Computed properties of Pt3IrSi4 (Cm)

Pt3IrSi4 was built from Pt3NiSi4 (Cm; itself made from PtSi by substitution) by replacing Ni by Ir.

We optimised the atoms and lattice with plane-wave r2SCAN in VASP, keeping the symmetry. For comparison we relaxed it with the machine-learned potential PET-OMat-S.

Computing times, on virtual CPUs of a shared Intel Xeon server
Method | k-points | One run
r2SCAN (VASP) | 6×6×6 | not given
r2SCAN (GPAW) | 6×6×6 | 11 min on 8 CPUs
revTPSS (VASP) | 6×6×6 | not given
PET-OMat-S | n/a | under 1 s on 1 CPU
One run is the wall time to compute the 16-atom cell from scratch, at fixed geometry with those k-points, plus any analysis of its bands, orbitals and charges, which differs between methods.

The density of states is a broadened average over interpolated bands, and can be 20% or more from the value at the Fermi level itself.

Method | Formation energy (eV/atom) | Volume per atom (Å³) | Bulk modulus (GPa) | Density of states within 0.4 eV of E_F (states/eV per atom)
r2SCAN | −0.742 | 14.83 | n/a | 0.21
PET-OMat-S | −0.705 | 15.06 | 189 | n/a

It has no band gap in r2SCAN.

At 0 K, PET-OMat-S finds no imaginary vibration at the zone centre.

data_Pt3IrSi4
_symmetry_space_group_name_H-M 'Cm'
_symmetry_Int_Tables_number 8
_cell_length_a 11.035
_cell_length_b 7.18
_cell_length_c 5.989
_cell_angle_alpha 90
_cell_angle_beta 90.02
_cell_angle_gamma 90
loop_
_atom_site_label
_atom_site_fract_x
_atom_site_fract_y
_atom_site_fract_z
Si1 0.2147 0.2499 0.086
Si2 0.5356 0 0.9166
Si3 0.4646 0.2577 0.4143
Si4 0.7884 0 0.5766
Si5 0.0368 0 0.9269
Si6 0.2843 0 0.5795
Ir1 0.1284 0 0.3017
Ir2 0.8744 0 0.1962
Pt1 0.1223 0.2496 0.6945
Pt2 0.625 0 0.3051
Pt3 0.3724 0.2495 0.8054
Pt4 0.3789 0 0.1969